Trigonal NbPtS2Se2 from first principles

This crystal was modelled from HfPtS2Se2 (P-3m1; itself made from PtSe2 by substitution) by replacing Hf by Nb.

Our DFT code relaxed the cell in r2SCAN+D3(BJ), with our DFT code's soft PAW datasets, plane waves to 500 eV, Gaussian smearing of 0.1 eV. A copy was also relaxed with the hybrid HSE06+D3(BJ) (our DFT code), rVV10 (our DFT code) and LDA (VASP).

Computing times, on virtual CPUs of a shared AMD EPYC server
Method | k-points | One run
r2SCAN+D3(BJ) (our DFT code) | 11×11×3 | 51 s on 1 CPU
r2SCAN+D3(BJ) (VASP) | 11×11×3 | not given
rVV10 (our DFT code) | 11×11×3 | 33 s on 1 CPU
LDA (VASP) | 11×11×3 | not given
r2SCAN+SOC (our DFT code) | 11×11×3 | 2 min on 2 CPUs
HSE06+D3(BJ) (our DFT code) | 10×10×3 | 68 s on 4 CPUs
One run is the wall time to compute the 6-atom cell from scratch, at fixed geometry with those k-points, plus any analysis of its bands, orbitals and charges, which differs between methods.

The formation energy's elemental references include the S8 molecule. HSE06+D3(BJ) (our DFT code): In tests on layered crystals, this functional made a layer's own lattice about 1% too small, and put the layers about 3% too close. HSE06+D3(BJ) tends to make a metal's bands too wide and its moments too large, so a GGA is often nearer to measurement. The density of states is a broadened average over interpolated bands, and can be 20% or more from the value at the Fermi level itself.

The crystal is trigonal (P-3m1). Its primitive cell in extended XYZ format, in Å:
6
Lattice="3.5425 0 0 -1.7713 3.0679 0 0 0 11.4979" pbc="T T T"
S 0 2.045 1.454
S 1.771 1.023 10.044
Se 1.771 1.023 4.348
Se 0 2.045 7.15
Nb 0 0 0
Pt 0 0 5.749

Property | r2SCAN+D3(BJ) | HSE06+D3(BJ) | rVV10 | LDA
Formation energy (eV/atom) | −0.799 | −0.771 | −0.690 | −0.717
Volume per atom (Å³) | 20.83 | 19.26 | 21.54 | 19.34
Bulk modulus (GPa) | n/a | 55 | 44 | n/a
Density of states at E_F (states/eV per atom) | 0.42 | 0.34 | 0.52 | 0.51
Shear modulus (GPa) | n/a | 33 | 24 | n/a
Highest phonon at Γ (cm⁻¹) | 371 | 397 | 339 | n/a

It has no band gap in r2SCAN+D3(BJ), and the states at the Fermi level are mainly Nb d. It has none in HSE06+D3(BJ) either. BEEF-vdW in the program VASP disagrees on the bulk modulus, giving 23 GPa.

At 0 K, r2SCAN+D3(BJ) finds no imaginary vibration at the zone centre.